Relaxed structures: Ga4Al4P7As

A uniaxial stress strained Ga4Al4P7As along [0001]. Positive strain is tensile. Indices refer to the conventional cell of the ordered crystal (P3m1). The atoms and the rest of the lattice relaxed, so that the only stress is the imposed one.

Ga4Al4P7As (P3m1), -1% uniaxial strain along [0001], relaxed in PBEsol (VASP):
{"group": "P3m1", "cell": {"a": 3.874, "c": 25.19}, "sites": [["Al", "1a", 0, 0, 0.2537], ["Al", "1a", 0, 0, 0.5018], ["Al", "1a", 0, 0, 0.9981], ["Al", "1c", "2/3", "1/3", 0.8738], ["As", "1a", 0, 0, 0.1565], ["Ga", "1a", 0, 0, 0.7494], ["Ga", "1c", "2/3", "1/3", 0.1216], ["Ga", "1c", "2/3", "1/3", 0.3773], ["Ga", "1c", "2/3", "1/3", 0.6256], ["P", "1a", 0, 0, 0.4079], ["P", "1a", 0, 0, 0.6559], ["P", "1a", 0, 0, 0.9043], ["P", "1c", "2/3", "1/3", 0.0284], ["P", "1c", "2/3", "1/3", 0.2838], ["P", "1c", "2/3", "1/3", 0.5321], ["P", "1c", "2/3", "1/3", 0.7799]]}

Ga4Al4P7As (P3m1), -0.5% uniaxial strain along [0001], relaxed in PBEsol (VASP):
{"group": "P3m1", "cell": {"a": 3.87, "c": 25.317}, "sites": [["Al", "1a", 0, 0, 0.2536], ["Al", "1a", 0, 0, 0.5017], ["Al", "1a", 0, 0, 0.998], ["Al", "1c", "2/3", "1/3", 0.8736], ["As", "1a", 0, 0, 0.1566], ["Ga", "1a", 0, 0, 0.7493], ["Ga", "1c", "2/3", "1/3", 0.1215], ["Ga", "1c", "2/3", "1/3", 0.3772], ["Ga", "1c", "2/3", "1/3", 0.6255], ["P", "1a", 0, 0, 0.408], ["P", "1a", 0, 0, 0.656], ["P", "1a", 0, 0, 0.9044], ["P", "1c", "2/3", "1/3", 0.0286], ["P", "1c", "2/3", "1/3", 0.2839], ["P", "1c", "2/3", "1/3", 0.5322], ["P", "1c", "2/3", "1/3", 0.78]]}

Ga4Al4P7As (P3m1), +0.5% uniaxial strain along [0001], relaxed in PBEsol (VASP):
{"group": "P3m1", "cell": {"a": 3.862, "c": 25.572}, "sites": [["Al", "1a", 0, 0, 0.2533], ["Al", "1a", 0, 0, 0.5015], ["Al", "1a", 0, 0, 0.9978], ["Al", "1c", "2/3", "1/3", 0.8733], ["As", "1a", 0, 0, 0.1568], ["Ga", "1a", 0, 0, 0.749], ["Ga", "1c", "2/3", "1/3", 0.1213], ["Ga", "1c", "2/3", "1/3", 0.377], ["Ga", "1c", "2/3", "1/3", 0.6253], ["P", "1a", 0, 0, 0.4082], ["P", "1a", 0, 0, 0.6562], ["P", "1a", 0, 0, 0.9046], ["P", "1c", "2/3", "1/3", 0.0288], ["P", "1c", "2/3", "1/3", 0.2842], ["P", "1c", "2/3", "1/3", 0.5325], ["P", "1c", "2/3", "1/3", 0.7801]]}

Ga4Al4P7As (P3m1), +1% uniaxial strain along [0001], relaxed in PBEsol (VASP):
{"group": "P3m1", "cell": {"a": 3.859, "c": 25.699}, "sites": [["Al", "1a", 0, 0, 0.2532], ["Al", "1a", 0, 0, 0.5014], ["Al", "1a", 0, 0, 0.9977], ["Al", "1c", "2/3", "1/3", 0.8732], ["As", "1a", 0, 0, 0.1569], ["Ga", "1a", 0, 0, 0.7489], ["Ga", "1c", "2/3", "1/3", 0.1212], ["Ga", "1c", "2/3", "1/3", 0.3769], ["Ga", "1c", "2/3", "1/3", 0.6252], ["P", "1a", 0, 0, 0.4083], ["P", "1a", 0, 0, 0.6563], ["P", "1a", 0, 0, 0.9047], ["P", "1c", "2/3", "1/3", 0.029], ["P", "1c", "2/3", "1/3", 0.2843], ["P", "1c", "2/3", "1/3", 0.5326], ["P", "1c", "2/3", "1/3", 0.7802]]}

Ga4Al4P7As (P3m1), +1% uniaxial strain along [0001], other dimensions held, relaxed in PBEsol (VASP):
{"group": "P3m1", "cell": {"a": 3.866, "c": 25.699}, "sites": [["Al", "1a", 0, 0, 0.2533], ["Al", "1a", 0, 0, 0.5014], ["Al", "1a", 0, 0, 0.9977], ["Al", "1c", "2/3", "1/3", 0.8733], ["As", "1a", 0, 0, 0.1568], ["Ga", "1a", 0, 0, 0.7489], ["Ga", "1c", "2/3", "1/3", 0.1213], ["Ga", "1c", "2/3", "1/3", 0.3769], ["Ga", "1c", "2/3", "1/3", 0.6252], ["P", "1a", 0, 0, 0.4083], ["P", "1a", 0, 0, 0.6563], ["P", "1a", 0, 0, 0.9047], ["P", "1c", "2/3", "1/3", 0.0289], ["P", "1c", "2/3", "1/3", 0.2843], ["P", "1c", "2/3", "1/3", 0.5326], ["P", "1c", "2/3", "1/3", 0.7802]]}
